Relaxed structures: Pb7SeTe6

One point defect at a time was put into Pb7SeTe6: Pb-on-Te antisite (site 2 of 3); Te vacancy (site 3 of 3). The perfect cell has 28 atoms. Its lattice was held, and the atoms relaxed.

Pb7SeTe6 (I4/mmm), relaxed in r2SCAN+rVV10:
{"group": "I4/mmm", "cell": {"a": 4.559, "c": 45.081}, "sites": [["Pb", "2b", 0, 0, 0.5], ["Pb", "4e", 0, 0, 0.0682], ["Pb", "4e", 0, 0, 0.2132], ["Pb", "4e", 0, 0, 0.3571], ["Se", "2a", 0, 0, 0], ["Te", "4e", 0, 0, 0.1413], ["Te", "4e", 0, 0, 0.2856], ["Te", "4e", 0, 0, 0.4291]]}

A neutral Pb-on-Te antisite (site 2 of 3) in Pb7SeTe6 (I4/mmm), 28-atom cell, relaxed in r2SCAN:
28
Lattice="-4.5905 4.5905 0 4.5905 4.5905 0 2.2952 2.2952 -22.6885" pbc="T T T"
Se 2.29 7.017 -22.573
Pb 2.296 2.319 -19.657
Pb 2.29 6.916 -19.562
Te 4.587 4.671 -19.462
Te 0.001 4.668 -19.438
Te 2.298 2.342 -16.285
Pb 4.584 4.596 -16.262
Pb 0 4.587 -16.204
Te 2.295 6.934 -16.236
Pb -2.286 6.885 -13.088
Te 4.592 4.624 -12.966
Pb 2.284 6.887 -13.046
Te 0.003 4.614 -12.897
Te -2.279 6.887 -9.788
Te 2.285 6.892 -9.764
Pb -0.002 9.168 -9.758
Pb 0.009 4.497 -9.612
Pb -2.204 6.8 -6.644
Pb 2.218 6.822 -6.61
Te 4.587 4.607 -6.428
Pb 0.022 4.411 -6.189
Te 2.265 2.355 -3.226
Pb 4.577 4.582 -3.209
Te 2.294 6.943 -3.214
Pb -0.021 4.595 -2.94
Se -0.007 0.14 -0.002
Pb -2.321 6.663 -0.028
Pb 2.301 6.664 -0.004

A neutral Pb-on-Te antisite (site 2 of 3) in Pb7SeTe6 (I4/mmm), 28-atom cell, relaxed in PBEsol:
28
Lattice="-4.5269 4.5269 0 4.5269 4.5269 0 2.2635 2.2635 -22.376" pbc="T T T"
Se 2.265 6.917 -22.299
Pb 2.261 2.314 -19.36
Pb 2.254 6.854 -19.298
Te 0 4.603 -19.176
Te 4.52 4.608 -19.22
Te 2.268 2.289 -16.102
Pb 4.52 4.542 -16.019
Te 2.257 6.819 -16.045
Pb 0.002 4.522 -15.931
Pb -2.24 6.77 -12.902
Pb 2.247 6.772 -12.866
Te 4.53 4.535 -12.801
Te 0.004 4.504 -12.695
Te -2.212 6.747 -9.676
Te 2.231 6.753 -9.646
Pb 0.007 9.051 -9.585
Pb 0.021 4.398 -9.388
Pb -1.984 6.557 -6.543
Pb 2.015 6.573 -6.504
Te 4.531 4.542 -6.352
Pb 0.027 3.971 -6.04
Te 2.181 2.454 -3.252
Te 2.299 6.969 -3.221
Pb 4.509 4.62 -3.111
Pb -0.034 4.794 -2.914
Se -0.009 0.161 -0.042
Pb -2.335 6.698 -0.038
Pb 2.281 6.683 -0.001

A neutral Pb-on-Te antisite (site 2 of 3) in Pb7SeTe6 (I4/mmm), 28-atom cell, relaxed in r2SCAN+rVV10:
28
Lattice="-4.5595 4.5595 0 4.5595 4.5595 0 2.2797 2.2797 -22.5404" pbc="T T T"
Se 2.272 6.95 -22.435
Pb 2.278 2.301 -19.509
Pb 2.272 6.872 -19.425
Te -0.001 4.62 -19.32
Te 4.551 4.624 -19.346
Te 2.279 2.313 -16.2
Pb 0.002 4.562 -16.081
Pb 4.555 4.57 -16.141
Te 2.275 6.875 -16.143
Pb -2.269 6.84 -12.994
Pb 2.271 6.844 -12.955
Te 4.558 4.583 -12.89
Te 0 4.571 -12.813
Pb 4.559 4.558 -9.67
Te -2.261 6.832 -9.739
Te 2.264 6.838 -9.713
Pb 0.013 4.488 -9.516
Pb -2.165 6.733 -6.592
Pb 2.186 6.764 -6.561
Te 4.555 4.576 -6.394
Pb 0.031 4.34 -6.147
Te 2.252 2.349 -3.233
Pb 4.547 4.577 -3.153
Te 2.277 6.904 -3.217
Pb -0.018 4.607 -2.924
Se -0.008 0.122 -0.023
Pb -2.306 6.653 -0.028
Pb 2.286 6.653 -0.003

A neutral Te vacancy (site 3 of 3) in Pb7SeTe6 (I4/mmm), 28-atom cell, relaxed in r2SCAN:
27
Lattice="-4.5905 4.5905 0 4.5905 4.5905 0 2.2952 2.2952 -22.6885" pbc="T T T"
Se 2.322 2.48 -22.661
Se 2.123 6.872 -22.67
Pb 0.251 4.593 -22.646
Pb 2.314 2.334 -19.663
Pb 2.3 6.917 -19.499
Te -0.035 4.676 -19.413
Te 4.58 4.694 -19.387
Te 2.279 2.405 -16.178
Pb 4.616 4.638 -16.183
Te 2.274 6.962 -16.226
Pb -0.03 4.642 -16.119
Pb 2.287 2.313 -13.104
Te -0.056 4.672 -12.899
Te 4.626 4.682 -12.878
Pb 2.291 6.865 -12.943
Te 2.25 6.77 -9.67
Pb 0.497 9.282 -9.572
Pb -0.582 4.7 -9.531
Pb -2.347 6.542 -7.062
Te -0.098 4.553 -6.412
Pb 2.266 6.723 -6.429
Te -0.018 9.134 -6.407
Te 2.256 2.341 -3.195
Te 2.241 6.885 -3.185
Pb 0.001 9.122 -3.144
Pb -0.02 4.535 -3.029
Pb -2.277 6.682 -0.069

A neutral Te vacancy (site 3 of 3) in Pb7SeTe6 (I4/mmm), 28-atom cell, relaxed in PBEsol:
27
Lattice="-4.5269 4.5269 0 4.5269 4.5269 0 2.2635 2.2635 -22.376" pbc="T T T"
Se 2.266 2.386 -22.364
Se 2.148 6.798 -22.35
Pb 0.192 4.523 -22.34
Pb 2.263 2.307 -19.364
Pb 2.249 6.832 -19.279
Te -0.032 4.591 -19.122
Te 4.512 4.606 -19.134
Te 2.245 2.351 -15.991
Te 2.243 6.842 -16.011
Pb -0.036 4.578 -15.892
Pb 4.541 4.575 -15.948
Pb 2.248 2.277 -12.914
Pb 2.249 6.796 -12.788
Te -0.05 4.58 -12.677
Te 4.541 4.584 -12.687
Te 2.226 6.665 -9.547
Pb -0.549 4.689 -9.406
Pb 0.492 9.221 -9.432
Pb -2.294 6.476 -6.869
Pb 2.245 6.658 -6.366
Te -0.036 4.441 -6.305
Te -0.034 8.963 -6.318
Te 2.234 2.289 -3.215
Te 2.222 6.787 -3.142
Pb -0.007 9.026 -3.067
Pb -0.027 4.495 -3.017
Pb -2.245 6.646 -0.08

A neutral Te vacancy (site 3 of 3) in Pb7SeTe6 (I4/mmm), 28-atom cell, relaxed in r2SCAN+rVV10:
27
Lattice="-4.5595 4.5595 0 4.5595 4.5595 0 2.2797 2.2797 -22.5404" pbc="T T T"
Se 2.3 2.44 -22.509
Pb 0.223 4.564 -22.5
Se 2.132 6.836 -22.515
Pb 2.289 2.33 -19.51
Pb 2.272 6.882 -19.407
Te -0.034 4.634 -19.268
Te 4.549 4.652 -19.265
Te 2.264 2.377 -16.056
Pb 4.579 4.61 -16.075
Te 2.259 6.899 -16.122
Pb -0.034 4.611 -16.017
Pb 2.27 2.303 -12.973
Pb 2.269 6.826 -12.877
Te -0.055 4.617 -12.793
Te 4.587 4.625 -12.789
Te 2.238 6.695 -9.608
Pb -0.556 4.663 -9.49
Pb 0.482 9.22 -9.521
Pb -2.323 6.529 -7.026
Te -0.083 4.517 -6.357
Pb 2.253 6.692 -6.396
Te -0.012 9.069 -6.359
Te 2.248 2.319 -3.204
Te 2.233 6.838 -3.155
Pb -0.002 9.082 -3.11
Pb -0.026 4.521 -3.039
Pb -2.26 6.671 -0.077
